Computed properties of LiCu7O4 (C2/m)

LiCu7O4 was built from InCu7O4 (C2/m; itself made from Cu2O by substitution) by replacing In by Li.

How was it computed?
PBEsol: plane-wave DFT (our DFT code), gave the structure
HSE06: hybrid DFT (VASP), at the PBEsol geometry
MACE-MPA-0: machine-learned potential, relaxed for itself
r2SCAN: meta-GGA DFT (our DFT code), relaxed for itself

Computing times, on virtual CPUs of a shared Intel Xeon (Granite Rapids) server
Method | k-points | One run
PBEsol (our DFT code) | 6×6×3 | 1.7 min on 1 CPU
r2SCAN (our DFT code) | 6×6×3 | 92 s on 1 CPU
HSE06 (VASP) | 3×3×2 | not given
MACE-MPA-0 | n/a | under 1 s on 1 CPU
One run is the wall time to compute the 12-atom cell from scratch, at fixed geometry with those k-points, plus any analysis of its bands, orbitals and charges, which differs between methods.

Where are the atoms?
The crystal is monoclinic (C2/m). Its primitive cell in POSCAR format:
LiCu7O4
1.0
2.9795 -2.9838 0.0344
2.9795 2.9838 0.0344
0.0955 0 8.4005
O Cu Li
4 7 1
Direct
0.2551 0.2551 0.378
0.7449 0.7449 0.622
0.2541 0.2541 0.8721
0.7459 0.7459 0.1279
0 0 0.5
0.0105 0.4907 0.2444
0.4907 0.0105 0.2444
0.5 0.5 0
0 0 0
0.9895 0.5093 0.7556
0.5093 0.9895 0.7556
0.5 0.5 0.5

What is known of its stability?
At 0 K, PBEsol finds no imaginary vibration at the zone centre.

What does the calculation predict?
Band gap (eV): PBEsol gives 0.93, HSE06 gives 2.43, r2SCAN gives 1.13
Formation energy (eV/atom): PBEsol gives −0.563, MACE-MPA-0 gives −0.668, r2SCAN gives −0.664
Volume per atom (Å³): PBEsol gives 12.45, MACE-MPA-0 gives 13.08, r2SCAN gives 12.63
Bulk modulus (GPa): PBEsol gives 110, MACE-MPA-0 gives 102
Harmonic-mean electron mass (m_e): PBEsol gives 3.386, r2SCAN gives 1.840
Harmonic-mean hole mass (m_e): PBEsol gives 0.43

In PBEsol the gap is direct; the valence edge is mainly Cu d. In VASP, PBEsol gives a harmonic-mean electron mass of 2.642 m_e.